Relaxed structures: VNbO4

A uniaxial stress strained VNbO4 along [010]. Positive strain is tensile. Indices refer to the conventional cell of the ordered crystal (Cmmm). On the tetragonal axes of the simpler crystal in which V and Nb aren't told apart, [010] is of the type <110>. The atoms and the rest of the lattice relaxed, so that the only stress is the imposed one.

VNbO4 (Cmmm), +1% uniaxial strain along [010], spin-polarized, relaxed in PBE (VASP):
{"group": "Cmmm", "cell": {"a": 6.627, "b": 6.798, "c": 2.991}, "sites": [["Nb", "2c", 0, 0.5, 0.5], ["O", "4h", 0.1971, 0, 0.5], ["O", "4i", 0, 0.3009, 0], ["V", "2a", 0, 0, 0]]}

VNbO4 (Cmmm), +2% uniaxial strain along [010], spin-polarized, relaxed in PBE (VASP):
{"group": "Cmmm", "cell": {"a": 6.63, "b": 6.865, "c": 2.981}, "sites": [["Nb", "2c", 0, 0.5, 0.5], ["O", "4h", 0.1969, 0, 0.5], ["O", "4i", 0, 0.3015, 0], ["V", "2a", 0, 0, 0]]}

VNbO4 (Cmmm), +3% uniaxial strain along [010], spin-polarized, relaxed in PBE (VASP):
{"group": "Cmmm", "cell": {"a": 6.632, "b": 6.932, "c": 2.972}, "sites": [["Nb", "2c", 0, 0.5, 0.5], ["O", "4h", 0.1967, 0, 0.5], ["O", "4i", 0, 0.3022, 0], ["V", "2a", 0, 0, 0]]}

VNbO4 (Cmmm), +3% uniaxial strain along [010], other dimensions held, spin-polarized, relaxed in PBE (VASP):
{"group": "Cmmm", "cell": {"a": 6.624, "b": 6.932, "c": 3.002}, "sites": [["Nb", "2c", 0, 0.5, 0.5], ["O", "4h", 0.1965, 0, 0.5], ["O", "4i", 0, 0.3041, 0], ["V", "2a", 0, 0, 0]]}
